Relaxed structures: Sn5Ge5Si2

Shear strain was applied to Sn5Ge5Si2 between [100] and [010]. The strain is the decrease of the right angle between them, in hundredths of a radian. Indices refer to the conventional cell of the ordered crystal (Cm). Only the atoms relaxed in the strained cells.

Sn5Ge5Si2 (Cm), +1.8% shear strain between [100] and [010], relaxed in PBE (GPAW):
12
Lattice="0.0384 4.2708 0 -1.9945 -0.018 8.4179 9.3358 -2.0512 0.0001" pbc="T T T"
Si 1.645 2.156 0.272
Si 2.882 0.026 0.572
Ge 7.374 2.201 1.643
Sn -0.423 2.113 1.915
Sn 4.023 0.05 2.973
Ge 5.595 2.181 3.411
Sn 0.355 2.148 4.625
Sn 2.083 0.005 5.026
Sn 6.303 2.205 6.06
Ge -1.499 2.118 6.517
Ge 2.875 0.032 7.549
Ge 4.25 2.167 7.841

Sn5Ge5Si2 (Cm), +3.6% shear strain between [100] and [010], relaxed in PBE (GPAW):
12
Lattice="0.0769 4.2708 0 -1.9945 -0.0359 8.4179 9.3165 -1.967 0.0001" pbc="T T T"
Si 1.664 2.177 0.272
Si 2.882 0.052 0.572
Ge 7.393 2.266 1.643
Sn -0.403 2.091 1.915
Sn 4.023 0.1 2.973
Ge 5.615 2.227 3.411
Sn 0.373 2.16 4.625
Sn 2.084 0.008 5.026
Sn 6.321 2.276 6.059
Ge -1.48 2.101 6.517
Ge 2.874 0.062 7.549
Ge 4.27 2.198 7.841

Sn5Ge5Si2 (Cm), +5.4% shear strain between [100] and [010], relaxed in PBE (GPAW):
12
Lattice="0.1153 4.2708 0 -1.9945 -0.0539 8.4179 9.2973 -1.8828 0.0001" pbc="T T T"
Si 1.681 2.198 0.273
Si 2.883 0.078 0.573
Ge 7.411 2.331 1.643
Sn -0.384 2.069 1.916
Sn 4.022 0.151 2.973
Ge 5.634 2.273 3.411
Sn 0.391 2.172 4.625
Sn 2.085 0.013 5.026
Sn 6.34 2.345 6.058
Ge -1.461 2.083 6.518
Ge 2.873 0.094 7.549
Ge 4.29 2.23 7.84
